Relaxed structures: GeSi13

A uniaxial stress strained GeSi13 along [1-100]. Positive strain is tensile. Indices refer to the conventional cell of the ordered crystal (R3m). On the cubic axes of the simpler crystal in which Si and Ge aren't told apart, [1-100] is of the type <211>. The atoms and the rest of the lattice relaxed, so that the only stress is the imposed one.

GeSi13 (R3m), -1% uniaxial strain along [1-100], relaxed in PBE (VASP):
{"group": "Cm", "cell": {"a": 6.654, "b": 3.89, "c": 22.316, "beta": 95.86}, "sites": [["Ge", "2a", 0.4281, 0.5, 0.7858], ["Si", "2a", 0.0357, 0.5, 0.6058], ["Si", "2a", 0.0711, 0, 0.2147], ["Si", "2a", 0.1076, 0, 0.3214], ["Si", "2a", 0.143, 0.5, 0.9302], ["Si", "2a", 0.1794, 0.5, 0.0369], ["Si", "2a", 0.2134, 0, 0.6413], ["Si", "2a", 0.2497, 0, 0.7477], ["Si", "2a", 0.2852, 0.5, 0.3569], ["Si", "2a", 0.3217, 0.5, 0.4636], ["Si", "2a", 0.357, 0, 0.0725], ["Si", "2a", 0.3935, 0, 0.1792], ["Si", "2a", 0.4654, 0.5, 0.8949], ["Si", "2a", 0.4993, 0, 0.4991]]}

GeSi13 (R3m), -2% uniaxial strain along [1-100], relaxed in PBE (VASP):
{"group": "Cm", "cell": {"a": 6.586, "b": 3.901, "c": 22.352, "beta": 95.97}, "sites": [["Ge", "2a", 0.4275, 0.5, 0.7859], ["Si", "2a", 0.0362, 0.5, 0.6057], ["Si", "2a", 0.0706, 0, 0.2148], ["Si", "2a", 0.108, 0, 0.3213], ["Si", "2a", 0.1425, 0.5, 0.9303], ["Si", "2a", 0.1799, 0.5, 0.0368], ["Si", "2a", 0.2129, 0, 0.6414], ["Si", "2a", 0.2502, 0, 0.7476], ["Si", "2a", 0.2847, 0.5, 0.357], ["Si", "2a", 0.3221, 0.5, 0.4635], ["Si", "2a", 0.3566, 0, 0.0726], ["Si", "2a", 0.394, 0, 0.1791], ["Si", "2a", 0.4659, 0.5, 0.8948], ["Si", "2a", 0.4988, 0, 0.4992]]}

GeSi13 (R3m), -3% uniaxial strain along [1-100], relaxed in PBE (VASP):
{"group": "Cm", "cell": {"a": 6.519, "b": 3.912, "c": 22.388, "beta": 96.1}, "sites": [["Ge", "2a", 0.427, 0.5, 0.786], ["Si", "2a", 0.0368, 0.5, 0.6056], ["Si", "2a", 0.0701, 0, 0.2149], ["Si", "2a", 0.1085, 0, 0.3212], ["Si", "2a", 0.142, 0.5, 0.9304], ["Si", "2a", 0.1803, 0.5, 0.0367], ["Si", "2a", 0.2124, 0, 0.6415], ["Si", "2a", 0.2507, 0, 0.7475], ["Si", "2a", 0.2842, 0.5, 0.3571], ["Si", "2a", 0.3226, 0.5, 0.4634], ["Si", "2a", 0.356, 0, 0.0727], ["Si", "2a", 0.3944, 0, 0.179], ["Si", "2a", 0.4664, 0.5, 0.8947], ["Si", "2a", 0.4983, 0, 0.4993]]}

GeSi13 (R3m), -3% uniaxial strain along [1-100], other dimensions held, relaxed in PBE (VASP):
{"group": "Cm", "cell": {"a": 6.519, "b": 3.88, "c": 22.267, "beta": 95.6}, "sites": [["Ge", "2a", 0.0731, 0, 0.214], ["Si", "2a", 0.0017, 0.5, 0.5007], ["Si", "2a", 0.0335, 0, 0.1054], ["Si", "2a", 0.1056, 0.5, 0.821], ["Si", "2a", 0.1438, 0.5, 0.9273], ["Si", "2a", 0.1775, 0, 0.5366], ["Si", "2a", 0.2158, 0, 0.6429], ["Si", "2a", 0.2494, 0.5, 0.2525], ["Si", "2a", 0.2876, 0.5, 0.3585], ["Si", "2a", 0.3196, 0, 0.9633], ["Si", "2a", 0.3578, 0, 0.0696], ["Si", "2a", 0.3915, 0.5, 0.6788], ["Si", "2a", 0.4298, 0.5, 0.7851], ["Si", "2a", 0.4634, 0, 0.3944]]}
